Relaxed structures: MgHgF4

One point defect at a time was put into strained MgHgF4: F vacancy (2-fold site); Hg-on-Mg antisite; Li interstitial. The perfect cell has 24 atoms. Its lattice was held, and the atoms relaxed.

MgHgF4 (Cmmm), under -0.8% of biaxial strain in the (100) plane ({110} on the underlying tetragonal axes), relaxed in PBE (VASP):
{"group": "Cmmm", "cell": {"a": 7.213, "b": 7.229, "c": 3.274}, "sites": [["F", "4h", 0.2265, 0, 0.5], ["F", "4i", 0, 0.325, 0], ["Hg", "2a", 0, 0, 0], ["Mg", "2c", 0, 0.5, 0.5]]}

A neutral F vacancy (2-fold site) in MgHgF4 (Cmmm), under -0.8% of biaxial strain in the (100) plane ({110} on the underlying tetragonal axes), 24-atom cell, spin-polarized, relaxed in PBE (VASP):
{"group": "Imm2", "cell": {"a": 7.213, "b": 13.094, "c": 7.229}, "sites": [["F", "2a", 0, 0, 0.3044], ["F", "2a", 0, 0, 0.6634], ["F", "2b", 0, 0.5, 0.4448], ["F", "4d", 0, 0.2353, 0.6673], ["F", "4d", 0, 0.2468, 0.3161], ["F", "8e", 0.2255, 0.3812, 0.9701], ["F", "8e", 0.228, 0.1298, 0.0102], ["Hg", "2a", 0, 0, 0.9842], ["Hg", "2b", 0, 0.5, 0.0936], ["Hg", "4d", 0, 0.2568, 0.9912], ["Mg", "4d", 0, 0.1193, 0.4795], ["Mg", "4d", 0, 0.3546, 0.5025]]}

A neutral Hg-on-Mg antisite in MgHgF4 (Cmmm), under -0.8% of biaxial strain in the (100) plane ({110} on the underlying tetragonal axes), 24-atom cell, relaxed in PBE (VASP):
24
Lattice="7.213 0 0 0 0 7.2292 -3.6065 -6.5472 -3.6146" pbc="T T T"
F 3.381 -6.425 -1.152
F 3.403 -3.385 -1.151
F 5.559 -1.694 -0.291
Hg 0.02 -3.279 -0.153
Hg 0.058 -6.538 -0.142
Mg 3.602 -1.764 0.026
F -1.607 -4.916 0.051
Hg -0.041 -0.096 0.132
Mg 3.597 -4.906 0.177
F 1.633 -1.655 0.245
F 1.586 -4.897 0.42
F 3.844 -0.181 1.226
F -3.458 -6.536 1.362
F 3.759 -3.276 1.366
F -0.237 -2.885 2.171
Hg -0.095 -4.904 3.255
F 2.146 -4.921 3.311
F 1.953 -1.547 3.302
Mg -0.004 -1.499 3.636
Hg 3.524 -3.165 3.749
F 5.245 -1.636 3.877
F -2.178 -4.888 4.074
F 0.279 -3.076 4.837
F 3.361 -0.38 5.787

A neutral Li interstitial in MgHgF4 (Cmmm), under -0.8% of biaxial strain in the (100) plane ({110} on the underlying tetragonal axes), 24-atom cell, relaxed in PBE (VASP):
{"group": "C2", "cell": {"a": 10.212, "b": 13.094, "c": 7.213, "beta": 134.94}, "sites": [["F", "4c", 0.0563, 0.2523, 0.3164], ["F", "4c", 0.0764, 0.5081, 0.3505], ["F", "4c", 0.0764, 0.9964, 0.3505], ["F", "4c", 0.1, 0.7523, 0.3704], ["F", "4c", 0.1945, 0.3663, 0.1707], ["F", "4c", 0.1946, 0.1382, 0.1707], ["F", "4c", 0.2336, 0.6224, 0.2198], ["F", "4c", 0.2338, 0.8821, 0.22], ["Hg", "4c", 0.2115, 0.7523, 0.9854], ["Hg", "4c", 0.25, 0.0023, 0], ["Li", "2a", 0, 0.2522, 0], ["Mg", "4c", 0.2367, 0.3802, 0.4822], ["Mg", "4c", 0.2367, 0.1243, 0.4822]]}
